Relaxed structures: TaRhCo2

In TaRhCo2, every Ta atom was replaced by Nb or W. Each began in the structure of TaRhCo2, and the atoms and the lattice relaxed within its symmetry.

TaRhCo2 (P4/mmm), relaxed in PBE (VASP):
{"group": "P4/mmm", "cell": {"a": 3.748, "c": 3.693}, "sites": [["Co", "2e", 0, 0.5, 0.5], ["Rh", "1c", 0.5, 0.5, 0], ["Ta", "1a", 0, 0, 0]]}

TaRhCo2 (P4/mmm), relaxed in PBEsol (GPAW):
{"group": "P4/mmm", "cell": {"a": 3.714, "c": 3.651}, "sites": [["Co", "2e", 0, 0.5, 0.5], ["Rh", "1c", 0.5, 0.5, 0], ["Ta", "1a", 0, 0, 0]]}

WRhCo2 (P4/mmm), held on the lattice of TaRhCo2, spin-polarized, relaxed in PBE (VASP):
{"group": "P4/mmm", "cell": {"a": 3.748, "c": 3.693}, "sites": [["Co", "2e", 0, 0.5, 0.5], ["Rh", "1c", 0.5, 0.5, 0], ["W", "1a", 0, 0, 0]]}
